Computed properties of Zr2Ni3Si4 (P-3m1)

Zr2Ni3Si4 was modelled from Ti2Ni3Si4 (P-3m1; itself made from NiSi2 by substitution) by replacing Ti by Zr.

The geometry is from r2SCAN (VASP, 450 eV cutoff) under symmetry constraints. Single-point runs followed with the hybrid HSE06 (VASP) and RPA@r2SCAN (VASP). Values from PBEsol (VASP) follow a separate relaxation.

Computing times, on virtual CPUs of a shared Intel Xeon server
Method | k-points | One run
r2SCAN (VASP) | 10×10×3 | not given
r2SCAN (GPAW) | 10×10×3 | 8.4 min on 8 CPUs
PBEsol (VASP) | 10×10×3 | not given
SCAN (VASP) | 10×10×3 | not given
OFR2 (VASP) | 10×10×3 | not given
HSE06 (VASP) | 10×10×4 | not given
RPA@r2SCAN (VASP) | n/a | not given
One run is the wall time to compute the 9-atom cell from scratch, at fixed geometry with those k-points, plus any analysis of its bands, orbitals and charges, which differs between methods. HSE06 (VASP) takes its exact exchange from every second k-point along each axis. The RPA's time for a cell covers about twenty starts of its program, on the primitive cell and several k-meshes, which count as one run.

The properties listed below are for a state with no moment on Ni. The RPA's numerical error is about 5 meV per atom in a crystal with a clear gap and 15 in one without, or at times three times that, so it doesn't resolve smaller differences. Its formation energies count from magnetic elements whose own energies can be 0.1 to 0.2 eV per atom off. HSE06 tends to make a metal's bands too wide and its moments too large, so a GGA is often nearer to measurement. The density of states is a broadened average over interpolated bands, and can be 20% or more from the value at the Fermi level itself. A review of the runs doubts the density of states from r2SCAN (VASP), PBEsol (VASP), OFR2 (VASP) and SCAN (VASP), as the average over energy may be far from the value at the Fermi level itself, and can even change the other way.

Property | Method and value
Formation energy (eV/atom) | r2SCAN gives −0.429, PBEsol gives −0.478, RPA@r2SCAN gives −0.326
Volume per atom (Å³) | r2SCAN gives 15.40, PBEsol gives 15.22
Density of states at E_F (states/eV per atom) | r2SCAN gives 0.38, HSE06 gives 0.28, PBEsol gives 0.44

It has no band gap in r2SCAN, and the states at the Fermi level are mainly Ni d and Zr d. It has none in HSE06 either.

At 0 K, the machine-learned potential MACE-MPA-0 finds no imaginary vibration in a supercell of 36 atoms.

data_Zr2Ni3Si4
_symmetry_space_group_name_H-M 'P-3m1'
_symmetry_Int_Tables_number 164
_cell_length_a 3.834
_cell_length_b 3.834
_cell_length_c 10.888
_cell_angle_alpha 90
_cell_angle_beta 90
_cell_angle_gamma 120
loop_
_atom_site_label
_atom_site_fract_x
_atom_site_fract_y
_atom_site_fract_z
Si1 0 0 0.2824
Si2 0.6667 0.3333 0.424
Zr1 0.3333 0.6667 0.1067
Ni1 0.6667 0.3333 0.2187
Ni2 0 0 0.5